Relaxed structures: K2RhF6

Films of K2RhF6 with (10-10) faces were cut to different thicknesses. Each has the bulk's composition, and bare surfaces. The in-plane lattice was held at the bulk's, and all atoms relaxed.

K2RhF6 (P-3m1), spin-polarized, relaxed in PBEsol:
{"group": "P-3m1", "cell": {"a": 5.713, "c": 4.648}, "sites": [["F", "6i", 0.1618, 0.3236, 0.227], ["K", "2d", "1/3", "2/3", 0.7159], ["Rh", "1a", 0, 0, 0]]}

The (10-10) surface of K2RhF6 (P-3m1), 4.9 Å film, spin-polarized, relaxed in PBEsol:
9
Lattice="5.7128 0 0 0 4.6476 0 0 0 16.2983" pbc="T T F"
F 2.856 3.545 6.6
K 0 3.296 6.719
F 1.428 1.011 7.329
F 4.285 1.011 7.329
Rh 2.856 0 8.149
F 1.428 3.637 8.969
F 4.285 3.637 8.969
K 0 1.351 9.58
F 2.856 1.102 9.698

The (10-10) surface of K2RhF6 (P-3m1), 9.9 Å film, spin-polarized, relaxed in PBEsol:
18
Lattice="5.7128 0 0 0 4.6476 0 0 0 21.2458" pbc="T T F"
F 2.856 3.592 6.563
K 0 3.269 6.759
F 1.43 1.051 7.325
F 4.283 1.051 7.325
Rh 2.856 0.039 8.115
F 1.469 3.645 8.959
F 4.244 3.645 8.959
F 2.856 1.119 9.705
K 0 1.286 9.853
K 2.856 3.361 11.393
F 0 3.529 11.541
F 1.387 1.003 12.287
F 4.325 1.003 12.287
Rh 0 4.608 13.13
F 1.426 3.596 13.921
F 4.286 3.596 13.921
K 2.856 1.379 14.486
F 0 1.055 14.683

The (10-10) surface of K2RhF6 (P-3m1), 14.8 Å film, spin-polarized, relaxed in PBEsol:
27
Lattice="5.7128 0 0 0 4.6476 0 0 0 26.1932" pbc="T T F"
F 2.856 3.575 6.565
K 0 3.252 6.761
F 1.431 1.034 7.323
F 4.282 1.034 7.323
Rh 2.856 0.022 8.116
F 1.472 3.627 8.957
F 4.241 3.627 8.957
F 2.856 1.104 9.699
K 0 1.288 9.848
K 2.856 3.331 11.445
F 0 3.583 11.498
F 1.39 1.049 12.288
F 4.323 1.049 12.288
Rh 0 0 13.097
F 1.39 3.599 13.905
F 4.323 3.599 13.905
F 0 1.064 14.695
K 2.856 1.316 14.748
K 0 3.36 16.345
F 2.856 3.544 16.494
F 1.472 1.02 17.236
F 4.241 1.02 17.236
Rh 2.856 4.626 18.077
F 1.431 3.614 18.87
F 4.282 3.614 18.87
K 0 1.395 19.432
F 2.856 1.073 19.629
